Relaxed structures: MoSeTe

A second layer was laid on a sheet of MoSeTe, in different stackings. The atoms and the in-plane lattice relaxed, and the threefold axis kept the layers from sliding.

A sheet of MoSeTe, relaxed in rev-vdW-DF2 (Quantum ESPRESSO):
3
Lattice="0 -3.4174 0 2.9596 1.7087 0 0 0 16.4974" pbc="T T F"
Te 1.965 0 6.506
Mo 0.979 -1.709 8.377
Se 1.965 0 9.989

A sheet of MoSeTe, two layers, parallel, Te over a hollow, relaxed in rev-vdW-DF2 (Quantum ESPRESSO):
6
Lattice="0 -3.421 0 2.9627 1.7105 0 0 0 22.947" pbc="T T F"
Te 0 0 6.339
Mo 1.975 0 8.209
Se 0 0 9.822
Te 0.988 -1.711 13.122
Mo 0 0 14.994
Se 0.988 -1.711 16.605

A sheet of MoSeTe, two layers, turned 180°, Te over Mo, relaxed in rev-vdW-DF2 (Quantum ESPRESSO):
6
Lattice="0 -3.419 0 2.9609 1.7095 0 0 0 22.947" pbc="T T F"
Te 0 0 6.327
Mo 1.974 0 8.196
Se 0 0 9.812
Te 1.974 0 13.133
Mo 0 0 15.006
Se 1.974 0 16.618

A sheet of MoSeTe, two layers, turned 180°, Te over Se, relaxed in rev-vdW-DF2 (Quantum ESPRESSO):
6
Lattice="0 -3.4175 0 2.9597 1.7088 0 0 0 23.647" pbc="T T F"
Te 0 0 6.368
Mo 1.973 0 8.238
Se 0 0 9.853
Te 0 0 13.791
Mo 0.987 -1.709 15.665
Se 0 0 17.277

A sheet of MoSeTe, two layers, turned 180°, Te over a hollow, relaxed in rev-vdW-DF2 (Quantum ESPRESSO):
6
Lattice="0 -3.4213 0 2.9629 1.7107 0 0 0 22.947" pbc="T T F"
Te 0 0 6.269
Mo 1.975 0 8.138
Se 0 0 9.751
Te 0.988 -1.711 13.193
Mo 1.975 0 15.064
Se 0.988 -1.711 16.676
